Relaxed structures: Zr3ZnO

In Zr3ZnO, a fraction x of the Zr atoms was replaced by Hf. Every composition used one cell of 10 atoms with 6 of these sites, and the atoms and the lattice relaxed.

Zr3ZnO (Cmcm), relaxed in PBEsol (our DFT code):
{"group": "Cmcm", "cell": {"a": 3.373, "b": 11.125, "c": 8.779}, "sites": [["O", "4a", 0, 0, 0], ["Zn", "4c", 0, 0.2522, 0.25], ["Zr", "4c", 0, 0.0505, 0.75], ["Zr", "8f", 0, 0.37, 0.5464]]}

Zr3ZnO (Cmcm), relaxed in vdW-DF3-opt2 (Quantum ESPRESSO):
{"group": "Cmcm", "cell": {"a": 3.392, "b": 11.174, "c": 8.806}, "sites": [["O", "4a", 0, 0, 0], ["Zn", "4c", 0, 0.2525, 0.25], ["Zr", "4c", 0, 0.051, 0.75], ["Zr", "8f", 0, 0.3694, 0.547]]}

Zr3ZnO (Cmcm), relaxed in HSE06 (our DFT code):
{"group": "Cmcm", "cell": {"a": 3.383, "b": 11.225, "c": 8.904}, "sites": [["O", "4a", 0, 0, 0], ["Zn", "4c", 0, 0.2501, 0.25], ["Zr", "4c", 0, 0.0497, 0.75], ["Zr", "8f", 0, 0.3708, 0.5426]]}

HfZr2ZnO (Cmc21), relaxed in PBEsol (our DFT code):
{"group": "Cmc2_1", "cell": {"a": 3.36, "b": 11.044, "c": 8.769}, "sites": [["Hf", "4a", 0, 0.3671, 0.5449], ["O", "4a", 0, 0.0045, 0.0016], ["Zn", "4a", 0, 0.2506, 0.2496], ["Zr", "4a", 0, 0.0499, 0.7496], ["Zr", "4a", 0, 0.3707, 0.9543]]}

HfZr2ZnO (Cmc21), relaxed in HSE06 (our DFT code):
{"group": "Cmc2_1", "cell": {"a": 3.37, "b": 11.166, "c": 8.887}, "sites": [["Hf", "4a", 0, 0.3683, 0.5415], ["O", "4a", 0, 0.0042, 0.0016], ["Zn", "4a", 0, 0.2493, 0.2498], ["Zr", "4a", 0, 0.049, 0.7495], ["Zr", "4a", 0, 0.3712, 0.9577]]}

Hf3Zr3Zn2O2 (Cm), relaxed in PBEsol (our DFT code):
{"group": "Cm", "cell": {"a": 11.0, "b": 3.356, "c": 8.762, "beta": 90.04}, "sites": [["Hf", "2a", 0.1328, 0.5, 0.4562], ["Hf", "2a", 0.3676, 0, 0.955], ["Hf", "2a", 0.3693, 0, 0.5442], ["O", "2a", 0.0012, 0, 0.4998], ["O", "2a", 0.4966, 0.5, 0.9986], ["Zn", "2a", 0.2505, 0, 0.2516], ["Zn", "2a", 0.2512, 0.5, 0.7488], ["Zr", "2a", 0.0498, 0, 0.7503], ["Zr", "2a", 0.1306, 0.5, 0.0453], ["Zr", "2a", 0.4505, 0.5, 0.2502]]}

Hf3Zr3Zn2O2 (Cm), relaxed in vdW-DF3-opt2 (Quantum ESPRESSO):
{"group": "Cm", "cell": {"a": 11.024, "b": 3.367, "c": 8.787, "beta": 90.04}, "sites": [["Hf", "2a", 0.1332, 0.5, 0.4563], ["Hf", "2a", 0.3671, 0, 0.9549], ["Hf", "2a", 0.3692, 0, 0.5443], ["O", "2a", 0.0013, 0, 0.4998], ["O", "2a", 0.4958, 0.5, 0.9982], ["Zn", "2a", 0.2503, 0, 0.252], ["Zn", "2a", 0.2516, 0.5, 0.7484], ["Zr", "2a", 0.0503, 0, 0.7504], ["Zr", "2a", 0.1312, 0.5, 0.0457], ["Zr", "2a", 0.4501, 0.5, 0.2501]]}

Hf3Zr3Zn2O2 (Cm), relaxed in HSE06 (our DFT code):
{"group": "Cm", "cell": {"a": 11.134, "b": 3.365, "c": 8.877, "beta": 90.09}, "sites": [["Hf", "2a", 0.1318, 0.5, 0.4591], ["Hf", "2a", 0.3687, 0, 0.9583], ["Hf", "2a", 0.37, 0, 0.5413], ["O", "2a", 0.001, 0, 0.4999], ["O", "2a", 0.4967, 0.5, 0.9985], ["Zn", "2a", 0.2495, 0, 0.2512], ["Zn", "2a", 0.2518, 0.5, 0.749], ["Zr", "2a", 0.0489, 0, 0.7505], ["Zr", "2a", 0.1301, 0.5, 0.0421], ["Zr", "2a", 0.4514, 0.5, 0.2501]]}

Hf5ZrZn2O2 (Amm2), relaxed in PBEsol (our DFT code):
{"group": "Amm2", "cell": {"a": 8.72, "b": 3.343, "c": 10.959}, "sites": [["Hf", "2b", 0.5, 0, 0.0498], ["Hf", "4c", 0.2059, 0, 0.6325], ["Hf", "4c", 0.2956, 0, 0.3679], ["O", "4c", 0.2522, 0, 0.0003], ["Zn", "2a", 0, 0, 0.249], ["Zn", "2b", 0.5, 0, 0.749], ["Zr", "2a", 0, 0, 0.9507]]}

Hf5ZrZn2O2 (Amm2), relaxed in HSE06 (our DFT code):
{"group": "Amm2", "cell": {"a": 8.838, "b": 3.354, "c": 11.099}, "sites": [["Hf", "2b", 0.5, 0, 0.0489], ["Hf", "4c", 0.2083, 0, 0.6316], ["Hf", "4c", 0.2923, 0, 0.3685], ["O", "4c", 0.252, 0, 0.0002], ["Zn", "2a", 0, 0, 0.2488], ["Zn", "2b", 0.5, 0, 0.75], ["Zr", "2a", 0, 0, 0.9516]]}

Hf3ZnO (Cmcm), relaxed in vdW-DF3-opt2 (Quantum ESPRESSO):
{"group": "Cmcm", "cell": {"a": 3.341, "b": 10.984, "c": 8.685}, "sites": [["Hf", "4c", 0, 0.0503, 0.75], ["Hf", "8f", 0, 0.3673, 0.5464], ["O", "4a", 0, 0, 0], ["Zn", "4c", 0, 0.2516, 0.25]]}
